Relaxed structures from a DFT study of interstitial Ru in HfO2 (Pca21)

They can include metastable forms and reference structures, such as a clean host or a free molecule. Learned potentials proposed many of the starting structures, and made any amorphous part.

A periodic cell (Hf32O64Ru, charge +2), relaxed in r2SCAN:
97
Lattice="10.4923 0 0 5.2462 -10.0601 0 5.2462 0 -10.1175" pbc="T T T"
Hf 13.306 -6.224 -10.11
O 19.978 -9.994 -8.921
O 17.19 -5.257 -8.854
O 11.929 -5.173 -8.868
O 9.281 -4.856 -8.878
O 14.55 -4.843 -8.876
O 11.902 -0.22 -8.857
O 6.77 -0.13 -8.88
O 14.571 -9.867 -8.848
O 11.257 -7.714 -8.467
O 16.349 -7.824 -8.41
O 5.984 -2.911 -8.378
O 8.58 -2.212 -8.371
O 13.834 -2.227 -8.369
O 8.588 -7.297 -8.253
O 13.801 -7.18 -8.315
O 11.185 -2.869 -8.313
Hf 12.979 -8.875 -7.579
Hf 15.552 -6.159 -7.605
Hf 10.377 -6.035 -7.608
Hf 7.708 -3.872 -7.62
Hf 12.951 -3.851 -7.601
Hf 5.057 -1.365 -7.569
Hf 10.255 -1.216 -7.58
Hf 17.828 -8.864 -7.486
Ru 9.85 -8.685 -7.369
O 11.288 -9.952 -6.468
O 3.439 -0.024 -6.471
O 14.064 -10.004 -6.303
O 6.465 -5.192 -6.323
O 11.722 -5.198 -6.318
O 9.084 -4.835 -6.331
O 14.332 -4.828 -6.329
O 11.385 -0.076 -6.291
O 9.819 -7.221 -5.852
O 7.086 -2.753 -5.905
O 12.43 -7.843 -5.76
O 15.014 -7.221 -5.848
O 12.377 -2.831 -5.834
O 4.51 -2.221 -5.781
O 9.768 -2.236 -5.775
O 7.091 -7.838 -5.724
Hf 8.039 -6.177 -5.058
Hf 13.325 -6.191 -5.057
Hf 5.426 -3.871 -5.053
Hf 10.692 -3.865 -5.036
Hf 13.245 -1.238 -5.001
Hf 15.822 -8.82 -4.932
Hf 8.095 -1.307 -4.944
Hf 10.767 -8.765 -4.835
O 9.339 -9.909 -3.856
O 6.692 -5.232 -3.791
O 11.941 -5.232 -3.79
O 9.3 -4.857 -3.803
O 14.57 -4.855 -3.787
O 6.735 -0.151 -3.844
O 11.948 -0.174 -3.796
O 14.58 -9.943 -3.749
O 8.694 -7.265 -3.36
O 13.925 -7.271 -3.321
O 11.272 -2.861 -3.285
O 6.045 -2.827 -3.318
O 3.389 -2.208 -3.254
O 6.012 -7.886 -3.199
O 8.658 -2.242 -3.219
O 11.314 -7.85 -3.116
Hf 7.769 -8.894 -2.567
Hf 13.041 -8.905 -2.483
Hf 5.105 -6.206 -2.501
Hf 10.341 -6.175 -2.5
Hf 7.719 -3.892 -2.5
Hf 12.991 -3.878 -2.514
Hf 5.119 -1.194 -2.547
Hf 10.394 -1.218 -2.501
O 9.135 -9.877 -1.3
O 14.393 -9.9 -1.256
O 6.478 -5.214 -1.262
O 11.749 -5.247 -1.264
O 3.857 -4.876 -1.265
O 9.108 -4.864 -1.274
O 1.288 -0.222 -1.295
O 6.515 -0.216 -1.303
O 7.218 -7.89 -0.784
O 9.794 -7.215 -0.753
O 4.571 -2.18 -0.768
O 12.46 -7.935 -0.686
O 4.545 -7.24 -0.747
O 1.939 -2.863 -0.75
O 7.18 -2.856 -0.736
O 9.813 -2.207 -0.737
Hf 5.513 -8.924 -0.099
Hf 10.67 -8.914 -0.053
Hf 13.307 -6.24 -0.01
Hf 10.695 -3.883 -0.03
Hf 5.435 -3.834 -0.008
Hf 2.827 -1.172 -0.015
Hf 8.064 -1.19 -0.003

A periodic cell (Hf32O64Ru), relaxed in r2SCAN:
97
Lattice="10.4923 0 0 5.2462 -10.0601 0 5.2462 0 -10.1175" pbc="T T T"
Hf 10.734 -8.892 -10.052
Hf 16.158 -8.841 -10.055
Hf 18.571 -6.169 -10.111
Hf 10.639 -3.803 -10.109
Hf 15.933 -3.845 -10.116
Hf 7.991 -1.171 -10.044
Ru 13.694 -8.551 -9.937
O 14.683 -9.963 -8.863
O 17.148 -5.237 -8.858
O 14.511 -4.822 -8.855
O 19.794 -9.86 -8.843
O 11.882 -5.196 -8.847
O 9.281 -4.825 -8.848
O 12.01 -0.17 -8.822
O 6.537 -0.407 -8.723
O 16.492 -7.872 -8.266
O 8.574 -7.18 -8.295
O 13.761 -7.215 -8.33
O 5.922 -2.942 -8.256
O 11.207 -2.85 -8.301
O 8.58 -2.203 -8.275
O 13.819 -2.185 -8.301
O 11.15 -7.911 -8.249
Hf 10.308 -6.193 -7.57
Hf 15.569 -6.186 -7.595
Hf 7.686 -3.872 -7.572
Hf 12.936 -3.849 -7.563
Hf 5.041 -1.223 -7.559
Hf 12.833 -8.964 -7.526
Hf 18.256 -8.88 -7.544
Hf 10.343 -1.205 -7.541
O 9.074 -9.907 -6.303
O 14.297 -9.904 -6.331
O 6.446 -5.247 -6.318
O 11.698 -5.22 -6.318
O 9.075 -4.853 -6.319
O 14.322 -4.857 -6.326
O 6.415 -0.205 -6.257
O 11.698 -0.19 -6.326
O 9.775 -7.215 -5.787
O 15.011 -7.222 -5.839
O 7.165 -2.88 -5.754
O 12.398 -2.86 -5.78
O 9.785 -2.182 -5.753
O 7.177 -7.908 -5.746
O 12.388 -7.883 -5.741
O 4.52 -2.213 -5.747
Hf 15.886 -8.892 -5.1
Hf 10.655 -8.877 -5.013
Hf 8.046 -6.209 -5.044
Hf 13.296 -6.213 -5.044
Hf 5.418 -3.879 -5.042
Hf 10.659 -3.866 -5.039
Hf 8.026 -1.186 -5.037
Hf 13.285 -1.197 -5.04
O 9.278 -9.884 -3.795
O 14.529 -9.869 -3.807
O 6.675 -5.215 -3.779
O 11.923 -5.21 -3.798
O 14.552 -4.859 -3.783
O 9.281 -4.835 -3.797
O 6.662 -0.187 -3.772
O 11.881 -0.21 -3.817
O 5.929 -7.876 -3.344
O 8.621 -7.218 -3.278
O 13.849 -7.201 -3.253
O 5.949 -2.832 -3.252
O 11.222 -7.885 -3.232
O 11.197 -2.858 -3.245
O 3.33 -2.177 -3.248
O 8.575 -2.148 -3.231
Hf 7.646 -8.883 -2.631
Hf 12.986 -8.898 -2.545
Hf 5.106 -6.222 -2.493
Hf 10.351 -6.193 -2.533
Hf 12.946 -3.854 -2.517
Hf 7.69 -3.819 -2.537
Hf 5.066 -1.174 -2.508
Hf 10.33 -1.16 -2.52
O 8.976 -9.892 -1.316
O 14.336 -9.87 -1.273
O 11.735 -5.193 -1.274
O 6.436 -5.105 -1.272
O 3.843 -4.825 -1.262
O 9.101 -4.765 -1.291
O 6.484 -0.191 -1.258
O 1.18 -0.136 -1.281
O 7.065 -7.615 -1.001
O 12.511 -7.855 -0.754
O 4.572 -7.189 -0.684
O 9.928 -7.086 -0.714
O 1.897 -2.837 -0.727
O 7.167 -2.829 -0.706
O 4.52 -2.15 -0.724
O 9.81 -2.155 -0.699
Hf 8.014 -6.004 -0.025
Hf 8.079 -1.161 0

A periodic cell (Hf32O64Ru, charge -2), relaxed in r2SCAN:
97
Lattice="10.4923 0 0 5.2462 -10.0601 0 5.2462 0 -10.1175" pbc="T T T"
Hf 16.039 -8.863 -10.093
Hf 18.527 -6.192 -10.089
Hf 10.61 -3.811 -10.079
Hf 7.958 -1.157 -10.111
Hf 10.82 -8.884 -10.037
Hf 13.229 -6.089 -9.97
O 14.517 -9.857 -8.92
O 19.751 -9.862 -8.873
O 11.907 -0.193 -8.853
O 11.815 -5.21 -8.78
O 17.115 -5.232 -8.832
O 9.233 -4.815 -8.817
O 14.489 -4.788 -8.82
O 6.519 -0.404 -8.753
O 16.414 -7.897 -8.273
O 5.904 -2.928 -8.265
O 11.185 -2.847 -8.259
O 8.56 -2.179 -8.292
O 13.792 -2.166 -8.27
O 8.512 -7.159 -8.242
O 11.051 -7.94 -8.118
O 13.745 -6.97 -7.924
Hf 18.214 -8.898 -7.587
Hf 12.858 -8.827 -7.617
Hf 7.66 -3.854 -7.566
Hf 5.044 -1.192 -7.571
Hf 10.289 -1.165 -7.596
Hf 10.267 -6.178 -7.529
Hf 15.557 -6.179 -7.525
Hf 12.924 -3.851 -7.53
O 14.309 -9.869 -6.384
O 11.708 -0.215 -6.365
O 9.073 -9.882 -6.342
O 6.454 -5.219 -6.266
O 11.684 -5.212 -6.282
O 9.054 -4.838 -6.292
O 14.339 -4.783 -6.251
O 6.439 -0.174 -6.294
O 7.182 -7.919 -5.788
O 7.152 -2.855 -5.764
O 9.785 -2.163 -5.775
O 12.416 -7.894 -5.667
O 9.783 -7.183 -5.73
O 15.079 -7.176 -5.712
O 12.399 -2.869 -5.748
O 4.549 -2.183 -5.735
Hf 15.894 -8.916 -5.12
Hf 8.017 -1.155 -5.086
Hf 13.296 -1.188 -5.063
Hf 10.666 -8.876 -5.043
Hf 8.029 -6.227 -5.02
Hf 13.331 -6.218 -5.019
Hf 5.411 -3.874 -4.99
Hf 10.652 -3.856 -5.021
O 9.282 -9.913 -3.859
O 14.502 -9.883 -3.846
O 11.933 -5.23 -3.777
O 9.29 -4.857 -3.779
O 11.857 -0.262 -3.846
O 6.649 -0.211 -3.789
O 6.704 -5.247 -3.725
O 14.587 -4.904 -3.727
O 5.904 -7.922 -3.409
O 8.617 -7.257 -3.284
O 3.332 -2.224 -3.28
O 8.548 -2.186 -3.27
O 11.194 -7.919 -3.199
O 13.841 -7.213 -3.178
O 5.953 -2.885 -3.22
O 11.18 -2.893 -3.224
Hf 7.631 -8.923 -2.602
Hf 10.288 -1.185 -2.557
Hf 12.962 -8.91 -2.539
Hf 10.315 -6.214 -2.517
Hf 7.692 -3.852 -2.478
Hf 12.96 -3.887 -2.504
Hf 5.073 -1.185 -2.545
Hf 5.16 -6.311 -2.403
O 9.073 -10.04 -1.419
O 14.312 -9.905 -1.313
O 11.709 -5.233 -1.256
O 9.084 -4.831 -1.26
O 1.14 -0.243 -1.325
O 6.475 -0.206 -1.268
O 6.878 -7.531 -1.205
O 6.398 -5.074 -1.215
O 3.811 -4.857 -1.225
O 12.468 -7.897 -0.711
O 9.891 -7.123 -0.687
O 1.878 -2.877 -0.721
O 7.153 -2.826 -0.671
O 4.503 -2.195 -0.718
O 9.764 -2.195 -0.718
O 4.518 -7.193 -0.59
Ru 8.22 -8.51 -0.078
Hf 10.654 -3.869 0.001
Hf 8.064 -1.153 -0.005

A periodic cell (Hf32O64Ru, charge -1, atomic moments summing to 1 μB), relaxed in r2SCAN:
97
Lattice="10.4923 0 0 5.2462 -10.0601 0 5.2462 0 -10.1175" pbc="T T T"
Hf 16.062 -8.879 -10.083
Hf 18.535 -6.195 -10.098
Hf 13.225 -5.998 -10.101
Hf 15.915 -3.851 -10.11
Hf 10.606 -3.803 -10.088
Hf 13.309 -1.157 -10.115
Hf 7.983 -1.144 -10.073
Hf 10.779 -8.893 -10.025
Ru 13.552 -8.469 -9.986
O 14.582 -9.935 -8.861
O 19.76 -9.862 -8.852
O 11.844 -5.207 -8.819
O 17.117 -5.242 -8.846
O 9.245 -4.829 -8.833
O 14.481 -4.801 -8.848
O 11.938 -0.195 -8.836
O 6.518 -0.422 -8.726
O 16.446 -7.897 -8.28
O 8.533 -7.175 -8.265
O 11.181 -2.859 -8.273
O 8.559 -2.208 -8.282
O 13.791 -2.176 -8.281
O 11.094 -7.924 -8.179
O 13.774 -7.13 -8.171
O 5.897 -2.946 -8.249
Hf 18.216 -8.896 -7.572
Hf 10.277 -6.189 -7.55
Hf 15.539 -6.202 -7.576
Hf 7.66 -3.873 -7.566
Hf 5.025 -1.215 -7.558
Hf 10.304 -1.195 -7.559
Hf 12.828 -8.929 -7.545
Hf 12.919 -3.852 -7.545
O 9.06 -9.897 -6.318
O 14.291 -9.899 -6.336
O 6.435 -5.244 -6.292
O 11.681 -5.221 -6.299
O 9.054 -4.851 -6.304
O 14.313 -4.84 -6.298
O 6.411 -0.201 -6.262
O 11.692 -0.208 -6.333
O 7.167 -7.917 -5.77
O 9.768 -7.2 -5.755
O 15.026 -7.209 -5.78
O 7.15 -2.877 -5.751
O 12.389 -2.868 -5.759
O 9.773 -2.182 -5.753
O 12.392 -7.889 -5.707
O 4.519 -2.208 -5.738
Hf 15.883 -8.903 -5.099
Hf 10.648 -8.877 -5.023
Hf 8.022 -6.222 -5.034
Hf 13.301 -6.219 -5.024
Hf 5.403 -3.886 -5.021
Hf 10.648 -3.866 -5.026
Hf 8.013 -1.179 -5.048
Hf 13.281 -1.192 -5.043
O 9.273 -9.897 -3.825
O 14.513 -9.878 -3.814
O 6.678 -5.232 -3.753
O 11.918 -5.219 -3.783
O 14.56 -4.885 -3.754
O 9.273 -4.848 -3.788
O 6.649 -0.197 -3.773
O 11.872 -0.225 -3.813
O 5.915 -7.894 -3.371
O 8.608 -7.238 -3.275
O 3.321 -2.197 -3.254
O 11.202 -7.9 -3.217
O 13.834 -7.209 -3.212
O 5.942 -2.859 -3.244
O 11.18 -2.874 -3.228
O 8.558 -2.161 -3.24
Hf 7.642 -8.898 -2.586
Hf 12.968 -8.909 -2.53
Hf 10.326 -6.206 -2.522
Hf 12.945 -3.866 -2.502
Hf 7.674 -3.825 -2.517
Hf 5.062 -1.172 -2.523
Hf 10.311 -1.167 -2.525
Hf 5.115 -6.268 -2.446
O 9.071 -9.949 -1.361
O 14.329 -9.887 -1.285
O 11.71 -5.21 -1.262
O 9.082 -4.783 -1.285
O 1.178 -0.188 -1.289
O 6.486 -0.211 -1.263
O 6.401 -5.081 -1.247
O 3.813 -4.845 -1.239
O 6.954 -7.563 -1.09
O 12.463 -7.886 -0.729
O 9.889 -7.107 -0.706
O 1.886 -2.851 -0.713
O 7.154 -2.832 -0.683
O 4.506 -2.17 -0.719
O 9.785 -2.169 -0.699
O 4.528 -7.199 -0.638

A periodic cell (Hf32O64Ru, charge +1, atomic moments summing to 1 μB), relaxed in r2SCAN:
97
Lattice="10.4923 0 0 5.2462 -10.0601 0 5.2462 0 -10.1175" pbc="T T T"
Hf 10.629 -8.869 -10.089
Hf 18.561 -6.156 -10.116
Hf 10.656 -3.827 -10.112
Hf 8.024 -1.291 -10.052
Hf 13.325 -1.186 -10.104
Hf 16.2 -8.844 -10.019
Ru 13.721 -8.629 -9.915
O 14.776 -10.03 -8.92
O 17.152 -5.217 -8.85
O 19.854 -9.882 -8.83
O 11.899 -5.189 -8.84
O 9.291 -4.829 -8.849
O 14.525 -4.828 -8.85
O 6.697 -0.237 -8.773
O 12.08 -0.14 -8.803
O 11.177 -7.872 -8.296
O 8.593 -7.193 -8.324
O 13.78 -7.229 -8.339
O 5.982 -2.859 -8.33
O 11.236 -2.832 -8.327
O 8.609 -2.224 -8.286
O 13.857 -2.187 -8.301
O 16.507 -7.858 -8.247
Hf 10.313 -6.187 -7.572
Hf 15.575 -6.179 -7.581
Hf 7.695 -3.875 -7.567
Hf 12.948 -3.836 -7.561
Hf 5.09 -1.2 -7.566
Hf 18.275 -8.858 -7.51
Hf 10.369 -1.212 -7.531
Hf 12.829 -8.877 -7.429
O 9.078 -9.899 -6.29
O 14.293 -9.897 -6.347
O 6.443 -5.229 -6.316
O 11.697 -5.212 -6.316
O 9.073 -4.847 -6.312
O 14.325 -4.847 -6.326
O 6.408 -0.172 -6.262
O 11.698 -0.179 -6.312
O 9.755 -7.222 -5.802
O 14.986 -7.228 -5.844
O 7.149 -2.855 -5.782
O 12.389 -2.852 -5.788
O 4.525 -2.199 -5.782
O 9.776 -2.18 -5.755
O 7.161 -7.894 -5.733
O 12.353 -7.856 -5.707
Hf 15.879 -8.886 -5.086
Hf 10.618 -8.878 -4.992
Hf 8.038 -6.203 -5.034
Hf 13.292 -6.183 -5.038
Hf 5.412 -3.858 -5.043
Hf 10.653 -3.862 -5.038
Hf 8.024 -1.184 -5.034
Hf 13.283 -1.197 -5.043
O 9.261 -9.884 -3.779
O 14.518 -9.866 -3.804
O 6.661 -5.209 -3.784
O 11.899 -5.221 -3.792
O 14.534 -4.852 -3.796
O 9.276 -4.843 -3.79
O 6.648 -0.189 -3.772
O 11.874 -0.215 -3.805
O 5.92 -7.877 -3.322
O 8.604 -7.223 -3.271
O 13.835 -7.2 -3.265
O 5.952 -2.834 -3.258
O 3.335 -2.197 -3.27
O 11.194 -7.893 -3.212
O 11.194 -2.856 -3.247
O 8.574 -2.155 -3.242
Hf 7.629 -8.892 -2.616
Hf 12.965 -8.891 -2.55
Hf 5.086 -6.207 -2.517
Hf 10.329 -6.201 -2.525
Hf 12.94 -3.865 -2.541
Hf 7.687 -3.825 -2.537
Hf 5.062 -1.179 -2.507
Hf 10.323 -1.161 -2.519
O 8.905 -9.971 -1.32
O 14.304 -9.863 -1.255
O 11.705 -5.216 -1.264
O 6.439 -5.136 -1.272
O 3.832 -4.83 -1.271
O 9.091 -4.793 -1.283
O 1.137 -0.107 -1.255
O 6.46 -0.194 -1.244
O 7.078 -7.654 -0.935
O 12.502 -7.836 -0.766
O 1.898 -2.87 -0.754
O 4.558 -7.18 -0.718
O 9.851 -7.156 -0.685
O 7.176 -2.842 -0.713
O 4.528 -2.194 -0.744
O 9.81 -2.163 -0.715
Hf 8.007 -6.022 -0.017
Hf 10.669 -3.858 -0.004

A periodic cell (Hf32O64Ru, charge +3, atomic moments summing to 1 μB), relaxed in r2SCAN:
97
Lattice="10.4923 0 0 5.2462 -10.0601 0 5.2462 0 -10.1175" pbc="T T T"
Hf 10.632 -8.871 -10.096
Hf 8.047 -1.359 -10.112
Hf 13.384 -1.206 -10.099
Hf 16.355 -8.84 -10.022
Ru 13.786 -8.67 -9.855
O 14.965 -10.008 -8.981
O 12.36 -9.927 -8.983
O 17.166 -5.169 -8.851
O 9.298 -4.807 -8.855
O 14.533 -4.844 -8.867
O 20.092 -10.027 -8.831
O 11.907 -5.179 -8.849
O 12.29 -0.015 -8.834
O 13.79 -7.266 -8.413
O 8.615 -7.215 -8.39
O 11.24 -2.803 -8.365
O 6.043 -2.737 -8.438
O 11.191 -7.836 -8.274
O 16.54 -7.808 -8.252
O 8.609 -2.191 -8.325
O 13.853 -2.237 -8.301
Hf 10.29 -6.182 -7.586
Hf 15.596 -6.159 -7.587
Hf 7.706 -3.849 -7.583
Hf 12.917 -3.848 -7.555
Hf 5.028 -1.312 -7.454
Hf 10.35 -1.235 -7.512
Hf 18.292 -8.782 -7.428
Hf 12.822 -8.756 -7.307
O 14.258 -9.911 -6.373
O 6.371 -0.136 -6.357
O 9.022 -9.942 -6.262
O 6.433 -5.224 -6.322
O 11.676 -5.227 -6.318
O 9.045 -4.848 -6.315
O 14.32 -4.848 -6.338
O 11.649 -0.153 -6.333
O 9.662 -7.278 -5.865
O 14.89 -7.273 -5.925
O 7.062 -2.81 -5.854
O 12.329 -2.848 -5.814
O 9.718 -2.209 -5.791
O 7.09 -7.867 -5.7
O 4.449 -2.237 -5.727
O 12.275 -7.833 -5.614
Hf 15.832 -8.884 -5.093
Hf 7.994 -1.189 -5.063
Hf 10.553 -8.894 -4.994
Hf 8.019 -6.187 -5.024
Hf 13.274 -6.158 -5.029
Hf 5.399 -3.884 -5.031
Hf 10.619 -3.874 -5.043
Hf 13.212 -1.217 -5.021
O 9.207 -9.887 -3.758
O 14.478 -9.868 -3.824
O 6.635 -5.199 -3.792
O 11.857 -5.242 -3.792
O 9.262 -4.867 -3.794
O 14.494 -4.845 -3.807
O 6.601 -0.206 -3.826
O 11.825 -0.208 -3.83
O 5.913 -7.88 -3.283
O 8.579 -7.223 -3.261
O 13.836 -7.203 -3.292
O 11.187 -2.851 -3.285
O 5.942 -2.841 -3.26
O 8.558 -2.167 -3.294
O 11.15 -7.93 -3.195
O 3.307 -2.18 -3.237
Hf 7.612 -8.914 -2.66
Hf 12.957 -8.903 -2.588
Hf 12.918 -3.873 -2.564
Hf 5.06 -6.204 -2.523
Hf 10.326 -6.223 -2.54
Hf 7.689 -3.814 -2.547
Hf 5.072 -1.179 -2.526
Hf 10.303 -1.159 -2.54
O 8.902 -9.909 -1.283
O 14.309 -9.846 -1.254
O 6.466 -5.176 -1.278
O 11.686 -5.245 -1.263
O 3.841 -4.813 -1.288
O 9.113 -4.816 -1.302
O 6.487 -0.207 -1.267
O 1.138 -0.129 -1.281
O 12.54 -7.792 -0.837
O 7.177 -7.745 -0.802
O 12.39 -2.905 -0.79
O 4.541 -2.176 -0.76
O 9.804 -2.196 -0.782
O 4.602 -7.157 -0.721
O 7.192 -2.862 -0.722
O 9.784 -7.264 -0.617
Hf 13.333 -6.132 -0.012
Hf 8.011 -5.95 -0.043
Hf 10.676 -3.855 -0.028
Hf 5.425 -3.822 -0.012

A periodic cell (Hf32O64Ru, charge +6, atomic moments summing to 1.9 μB), relaxed in r2SCAN:
97
Lattice="10.4923 0 0 5.2462 -10.0601 0 5.2462 0 -10.1175" pbc="T T T"
Hf 10.647 -8.866 -10.087
Hf 13.168 -5.959 -10.11
Hf 7.897 -1.505 -10.008
Hf 13.493 -1.27 -10.027
Ru 13.946 -8.752 -9.931
Hf 16.706 -8.819 -9.91
O 15.129 -9.877 -8.973
O 12.559 -9.768 -9.019
O 14.537 -4.931 -8.852
O 15.125 -0.157 -8.887
O 17.848 -9.952 -8.77
O 11.891 -5.135 -8.809
O 17.179 -5.124 -8.814
O 9.305 -4.772 -8.823
O 6.231 -2.583 -8.634
O 13.825 -7.382 -8.55
O 8.666 -7.257 -8.467
O 11.326 -2.705 -8.431
O 11.257 -7.782 -8.274
O 14.004 -2.351 -8.323
O 8.686 -2.164 -8.28
O 16.621 -7.731 -8.168
Hf 10.263 -6.158 -7.569
Hf 7.717 -3.832 -7.551
Hf 15.598 -6.126 -7.534
Hf 12.912 -3.829 -7.521
Hf 5.135 -1.39 -7.385
Hf 10.386 -1.29 -7.398
Hf 18.352 -8.637 -7.192
Hf 12.911 -8.639 -7.147
O 14.254 -9.965 -6.365
O 6.401 -0.057 -6.381
O 9.042 -10.009 -6.256
O 6.408 -5.177 -6.28
O 11.641 -5.205 -6.293
O 9.015 -4.872 -6.278
O 14.296 -4.867 -6.305
O 11.641 -0.055 -6.331
O 14.666 -7.398 -6.077
O 9.472 -7.41 -5.989
O 6.901 -2.699 -5.984
O 12.203 -2.746 -5.911
O 9.63 -2.264 -5.788
O 4.361 -2.294 -5.712
O 12.129 -7.754 -5.583
O 17.433 -7.767 -5.594
Hf 15.762 -8.883 -5.066
Hf 7.943 -1.202 -5.06
Hf 10.51 -8.929 -4.978
Hf 13.238 -6.141 -4.993
Hf 5.357 -3.87 -4.973
Hf 10.587 -3.885 -5.011
Hf 13.188 -1.233 -5.003
Hf 7.988 -6.151 -4.944
O 14.417 -9.884 -3.823
O 11.827 -5.254 -3.771
O 9.257 -4.881 -3.756
O 14.463 -4.859 -3.791
O 6.541 -0.232 -3.83
O 11.765 -0.21 -3.841
O 9.16 -9.885 -3.714
O 6.618 -5.185 -3.745
O 13.854 -7.245 -3.346
O 11.198 -2.832 -3.335
O 3.308 -2.201 -3.252
O 8.538 -2.198 -3.335
O 5.879 -7.887 -3.229
O 11.142 -7.94 -3.217
O 8.571 -7.246 -3.244
O 5.932 -2.838 -3.23
Hf 7.547 -8.929 -2.672
Hf 12.935 -8.931 -2.604
Hf 12.9 -3.875 -2.579
Hf 10.338 -6.252 -2.525
Hf 5.041 -6.195 -2.496
Hf 7.699 -3.81 -2.497
Hf 5.042 -1.193 -2.486
Hf 10.267 -1.176 -2.548
O 9.084 -4.924 -1.262
O 3.843 -4.779 -1.282
O 1.087 -0.135 -1.272
O 8.763 -9.992 -1.228
O 14.277 -9.868 -1.232
O 11.663 -5.273 -1.239
O 6.451 -5.177 -1.24
O 6.433 -0.164 -1.24
O 12.604 -7.708 -0.915
O 12.329 -2.951 -0.869
O 9.768 -2.29 -0.867
O 7.257 -7.813 -0.747
O 4.628 -7.129 -0.705
O 7.174 -2.836 -0.729
O 4.445 -2.155 -0.71
O 9.887 -7.492 -0.65
Hf 13.362 -6.062 -0.009
Hf 10.659 -3.897 -0.027
Hf 5.43 -3.768 -0.002

A periodic cell (Hf32O64Ru, charge +5, atomic moments summing to 2.8 μB), relaxed in r2SCAN:
97
Lattice="10.4923 0 0 5.2462 -10.0601 0 5.2462 0 -10.1175" pbc="T T T"
Hf 10.661 -8.859 -10.088
Hf 7.957 -1.455 -10.077
Hf 13.489 -1.252 -10.052
Hf 16.681 -8.827 -9.914
Ru 13.94 -8.714 -9.944
O 15.109 -9.916 -9.012
O 12.563 -9.759 -9.049
O 14.526 -4.899 -8.862
O 15.118 -0.164 -8.918
O 17.838 -9.95 -8.784
O 17.17 -5.152 -8.836
O 11.885 -5.139 -8.824
O 9.299 -4.771 -8.838
O 6.152 -2.664 -8.57
O 13.833 -7.343 -8.548
O 8.647 -7.237 -8.467
O 11.283 -2.725 -8.401
O 11.244 -7.807 -8.267
O 13.942 -2.308 -8.3
O 8.633 -2.151 -8.31
O 16.596 -7.757 -8.174
Hf 10.266 -6.189 -7.592
Hf 15.59 -6.141 -7.564
Hf 7.704 -3.843 -7.575
Hf 12.903 -3.831 -7.53
Hf 5.11 -1.381 -7.402
Hf 10.346 -1.255 -7.448
Hf 12.89 -8.62 -7.179
Hf 18.342 -8.62 -7.22
O 14.24 -9.95 -6.383
O 6.399 -0.07 -6.394
O 9.032 -9.999 -6.282
O 6.406 -5.194 -6.301
O 11.637 -5.218 -6.307
O 9.017 -4.868 -6.294
O 14.301 -4.863 -6.321
O 11.633 -0.08 -6.346
O 14.671 -7.39 -6.076
O 9.471 -7.404 -5.99
O 12.259 -2.804 -5.856
O 6.95 -2.737 -5.949
O 9.661 -2.24 -5.802
O 4.395 -2.271 -5.695
O 12.135 -7.755 -5.59
O 17.441 -7.779 -5.599
Hf 15.763 -8.888 -5.085
Hf 7.953 -1.201 -5.073
Hf 10.512 -8.926 -4.998
Hf 7.992 -6.147 -4.962
Hf 13.239 -6.133 -5.007
Hf 5.37 -3.875 -4.991
Hf 10.59 -3.879 -5.03
Hf 13.192 -1.229 -5.018
O 11.77 -0.209 -3.853
O 14.425 -9.881 -3.835
O 6.617 -5.185 -3.759
O 11.826 -5.25 -3.783
O 9.256 -4.877 -3.771
O 14.464 -4.848 -3.802
O 6.549 -0.227 -3.841
O 9.161 -9.885 -3.75
O 8.57 -7.237 -3.257
O 13.844 -7.231 -3.349
O 11.185 -2.841 -3.317
O 8.539 -2.188 -3.335
O 5.872 -7.895 -3.242
O 11.134 -7.948 -3.219
O 5.931 -2.84 -3.232
O 3.297 -2.178 -3.236
Hf 7.559 -8.923 -2.687
Hf 12.939 -8.922 -2.614
Hf 12.899 -3.867 -2.583
Hf 10.279 -1.165 -2.55
Hf 10.338 -6.25 -2.54
Hf 5.04 -6.201 -2.51
Hf 7.696 -3.804 -2.51
Hf 5.053 -1.178 -2.506
O 8.824 -9.951 -1.272
O 11.671 -5.264 -1.258
O 6.446 -5.175 -1.255
O 9.089 -4.912 -1.28
O 3.844 -4.781 -1.293
O 1.115 -0.142 -1.279
O 14.295 -9.854 -1.248
O 6.473 -0.187 -1.241
O 12.594 -7.719 -0.916
O 9.782 -2.276 -0.86
O 7.26 -7.791 -0.775
O 12.353 -2.947 -0.837
O 4.628 -7.131 -0.717
O 7.191 -2.855 -0.713
O 4.479 -2.153 -0.733
O 9.884 -7.448 -0.65
Hf 13.361 -6.074 -0.018
Hf 7.928 -5.944 -0.004
Hf 10.661 -3.898 -0.035
Hf 5.426 -3.778 -0.01
